Ni4SbPAs2 (Pmm2)

Ni4SbPAs2 was built from Ni2PAs (P-6m2; itself made from NiAs by substitution) by making a 1 + 1 superlattice of P and Sb (10-10) planes.

We optimised the atoms and lattice with plane-wave PBEsol in our DFT code, keeping the symmetry. We then ran r2SCAN (VASP) on the result. For comparison we relaxed it with the machine-learned potential PET-OMat-S.

Computing times, on virtual CPUs of a shared Intel Xeon (Granite Rapids) server
Method | k-points | One run
PBEsol (our DFT code) | 10×7×6 | 2.2 min on 2 CPUs
r2SCAN (VASP) | 10×7×6 | not given
PET-OMat-S | n/a | under 1 s on 1 CPU
One run is the wall time to compute the 8-atom cell from scratch, at fixed geometry with those k-points, plus any analysis of its bands, orbitals and charges, which differs between methods.

The density of states is a broadened average over interpolated bands, and can be 20% or more from the value at the Fermi level itself. The properties listed below are for a state with no moment on Ni. The formation energy's elemental references include orthorhombic P. The k-mesh alone can make changes of about 3% in the density of states, so its trend here is hardly resolved.

Property | Method and value
Formation energy (eV/atom) | PBEsol gives −0.328, PET-OMat-S gives −0.280
Volume per atom (Å³) | PBEsol gives 14.22, PET-OMat-S gives 14.79
Density of states within 0.4 eV of E_F (states/eV per atom) | PBEsol gives 0.56, r2SCAN gives 0.50

It has no band gap in PBEsol.

At 0 K, PET-OMat-S finds it unstable against strain.

data_Ni4SbPAs2
_symmetry_space_group_name_H-M 'Pmm2'
_symmetry_Int_Tables_number 25
_cell_length_a 3.628
_cell_length_b 4.964
_cell_length_c 6.319
_cell_angle_alpha 90
_cell_angle_beta 90
_cell_angle_gamma 90
loop_
_atom_site_label
_atom_site_fract_x
_atom_site_fract_y
_atom_site_fract_z
Sb1 0 0 0.0039
P1 0.5 0 0.4985
Ni1 0 0.2461 0.3567
Ni2 0.5 0.251 0.8053
As1 0.5 0.5 0.1719
As2 0 0.5 0.6684